Trigonal GeHf3C3Sn from first principles

This crystal was derived from GeSi3C3Sn (P3m1; itself made from SiC by substitution) by replacing Si by Hf.

We optimised the atoms and lattice with plane-wave PBE in VASP, keeping the symmetry. For comparison we relaxed it with the machine-learned potential PET-OMat-S.

Computing times, on virtual CPUs of a shared server
Method | k-points | One run
PBE (VASP) | 12×12×3 | 4 min on 1 CPU
r2SCAN (VASP) | 12×12×3 | 5.2 min on 2 CPUs
PET-OMat-S | n/a | under 1 s on 1 CPU
One run is the wall time to compute the 8-atom cell from scratch, at fixed geometry with those k-points, plus any analysis of its bands, orbitals and charges, which differs between methods.

A machine-learned potential finds that this structure, once disturbed, distorts and gains at least 72 meV per atom. The density of states is a broadened average over interpolated bands, and can be 20% or more from the value at the Fermi level itself. The formation energy's elemental references include diamond-cubic C.

The crystal is trigonal, P3m1 (No. 156), with a = 3.514 Å, c = 13.595 Å. Its sites are C 1c (2/3, 1/3, 0.7858), 1b (1/3, 2/3, 0.2185), 1a (0, 0, 0.9984); Hf 1c (2/3, 1/3, 0.9453), 1b (1/3, 2/3, 0.3743), 1a (0, 0, 0.7342); Ge 1a (0, 0, 0.5334); Sn 1a (0, 0, 0.1621).

At 0 K, PET-OMat-S finds a vibration that is very soft or unstable. In PBE it is unstable against its elements.

Property | Method and value
Formation energy (eV/atom) | PBE gives 0.089, PET-OMat-S gives 0.098
Volume per atom (Å³) | PBE gives 18.18, PET-OMat-S gives 18.20
Density of states at E_F (states/eV per atom) | PBE gives 0.28

It has no band gap in PBE, and the states at the Fermi level are mainly Hf d.